Relaxed structures: Mg2STe

The amount of Br in Mg2STe was varied, by putting it in place of one Te atom in cells of 36 and 16 atoms. In each cell the atoms and the lattice relaxed.

Mg2STe (P3m1), relaxed in LDA (VASP):
{"group": "P3m1", "cell": {"a": 4.24, "c": 6.88}, "sites": [["Mg", "1a", 0, 0, 0.529], ["Mg", "1c", "2/3", "1/3", 0.9639], ["S", "1a", 0, 0, 0.8807], ["Te", "1c", "2/3", "1/3", 0.3665]]}

Br substituting for Te in Mg2STe (P3m1), 11.1% Br, relaxed in LDA (VASP):
{"group": "R3m", "cell": {"a": 12.723, "c": 20.716}, "sites": [["Br", "3a", 0, 0, 0.9812], ["Mg", "3a", 0, 0, 0.154], ["Mg", "3a", 0, 0, 0.4516], ["Mg", "3a", 0, 0, 0.7864], ["Mg", "9b", 0.1022, 0.5511, 0.9349], ["Mg", "9b", 0.1106, 0.2211, 0.9345], ["Mg", "9b", 0.1106, 0.2211, 0.5975], ["Mg", "18c", 0.0001, 0.3322, 0.7912], ["S", "9b", 0.108, 0.554, 0.818], ["S", "9b", 0.109, 0.2179, 0.8188], ["S", "9b", 0.111, 0.222, 0.481], ["Te", "3a", 0, 0, 0.3143], ["Te", "3a", 0, 0, 0.6532], ["Te", "18c", 0.0056, 0.3357, 0.6563]]}

Br substituting for Te in Mg2STe (P3m1), 25% Br, relaxed in LDA (VASP):
16
Lattice="-4.1721 -0.0144 -6.9793 4.1721 -0.0144 -6.9793 4.1721 -7.2119 -0.0148" pbc="T T T"
Te 2.16 -1.218 -11.345
Mg 2.252 -5.956 -10.25
Mg 0 -2.381 -10.258
S 2.112 -6.039 -7.827
S 6.232 -6.039 -7.827
S 0 -2.397 -7.828
S 4.172 -2.387 -7.738
Mg 0 -4.838 -7.502
Mg 4.172 -4.801 -7.206
Mg -2.084 -1.216 -7.144
Mg 2.084 -1.216 -7.144
Br 0 -4.832 -4.832
Te 4.172 -4.84 -4.36
Te 2.012 -1.204 -4.366
Mg 1.92 -5.941 -3.271
Mg 0 -2.622 -3.17
